Relaxed structures: FeMnNi3

Hydrostatic pressure was applied to FeMnNi3. The atoms and the lattice relaxed at each pressure.

FeMnNi3 (Cmcm), spin-polarized, relaxed in r2SCAN (VASP):
{"group": "Cmcm", "cell": {"a": 3.336, "b": 18.617, "c": 3.722}, "sites": [["Fe", "4c", 0, 0.1572, 0.25], ["Mn", "4c", 0, 0.0527, 0.75], ["Ni", "4c", 0, 0.2509, 0.75], ["Ni", "4c", 0, 0.3464, 0.25], ["Ni", "4c", 0, 0.4463, 0.75]]}

FeMnNi3 (Cmcm), at 2.5 GPa, spin-polarized, relaxed in r2SCAN (VASP):
{"group": "Cmcm", "cell": {"a": 3.325, "b": 18.525, "c": 3.703}, "sites": [["Fe", "4c", 0, 0.1571, 0.75], ["Mn", "4c", 0, 0.0526, 0.25], ["Ni", "4c", 0, 0.2508, 0.25], ["Ni", "4c", 0, 0.3466, 0.75], ["Ni", "4c", 0, 0.4465, 0.25]]}

FeMnNi3 (Cmcm), at 2.5 GPa, spin-polarized, relaxed in PBEsol (VASP) (doubtful: it relaxed to a cell whose proportions differ from the given one's by over 8%):
{"group": "Cmcm", "cell": {"a": 3.525, "b": 17.217, "c": 3.449}, "sites": [["Fe", "4c", 0, 0.1513, 0.75], ["Mn", "4c", 0, 0.0473, 0.25], ["Ni", "4c", 0, 0.2506, 0.25], ["Ni", "4c", 0, 0.3518, 0.75], ["Ni", "4c", 0, 0.4506, 0.25]]}

FeMnNi3 (Cmcm), at 5 GPa, spin-polarized, relaxed in r2SCAN (VASP):
{"group": "Cmcm", "cell": {"a": 3.316, "b": 18.43, "c": 3.683}, "sites": [["Fe", "4c", 0, 0.157, 0.25], ["Mn", "4c", 0, 0.0526, 0.75], ["Ni", "4c", 0, 0.2507, 0.75], ["Ni", "4c", 0, 0.3468, 0.25], ["Ni", "4c", 0, 0.4467, 0.75]]}

FeMnNi3 (Cmcm), at 5 GPa, spin-polarized, relaxed in PBEsol (VASP) (doubtful: it relaxed to a cell whose proportions differ from the given one's by over 8%):
{"group": "Cmcm", "cell": {"a": 3.515, "b": 17.143, "c": 3.434}, "sites": [["Fe", "4c", 0, 0.1511, 0.25], ["Mn", "4c", 0, 0.0473, 0.75], ["Ni", "4c", 0, 0.2506, 0.75], ["Ni", "4c", 0, 0.3518, 0.25], ["Ni", "4c", 0, 0.4506, 0.75]]}

FeMnNi3 (Cmcm), at 7.5 GPa, spin-polarized, relaxed in r2SCAN (VASP):
{"group": "Cmcm", "cell": {"a": 3.309, "b": 18.34, "c": 3.663}, "sites": [["Fe", "4c", 0, 0.1569, 0.75], ["Mn", "4c", 0, 0.0525, 0.25], ["Ni", "4c", 0, 0.2506, 0.25], ["Ni", "4c", 0, 0.3469, 0.75], ["Ni", "4c", 0, 0.4468, 0.25]]}

FeMnNi3 (Cmcm), at 7.5 GPa, spin-polarized, relaxed in PBEsol (VASP) (doubtful: it relaxed to a cell whose proportions differ from the given one's by over 8%):
{"group": "Cmcm", "cell": {"a": 3.505, "b": 17.079, "c": 3.422}, "sites": [["Fe", "4c", 0, 0.151, 0.75], ["Mn", "4c", 0, 0.0472, 0.25], ["Ni", "4c", 0, 0.2506, 0.25], ["Ni", "4c", 0, 0.3519, 0.75], ["Ni", "4c", 0, 0.4506, 0.25]]}

FeMnNi3 (Cmcm), at 10 GPa, spin-polarized, relaxed in r2SCAN (VASP):
{"group": "Cmcm", "cell": {"a": 3.304, "b": 18.25, "c": 3.644}, "sites": [["Fe", "4c", 0, 0.1568, 0.25], ["Mn", "4c", 0, 0.0525, 0.75], ["Ni", "4c", 0, 0.2505, 0.75], ["Ni", "4c", 0, 0.347, 0.25], ["Ni", "4c", 0, 0.4469, 0.75]]}

FeMnNi3 (Cmcm), at 10 GPa, spin-polarized, relaxed in PBEsol (VASP) (doubtful: it relaxed to a cell whose proportions differ from the given one's by over 8%):
{"group": "Cmcm", "cell": {"a": 3.496, "b": 17.018, "c": 3.41}, "sites": [["Fe", "4c", 0, 0.1509, 0.75], ["Mn", "4c", 0, 0.0473, 0.25], ["Ni", "4c", 0, 0.2506, 0.25], ["Ni", "4c", 0, 0.3519, 0.75], ["Ni", "4c", 0, 0.4506, 0.25]]}
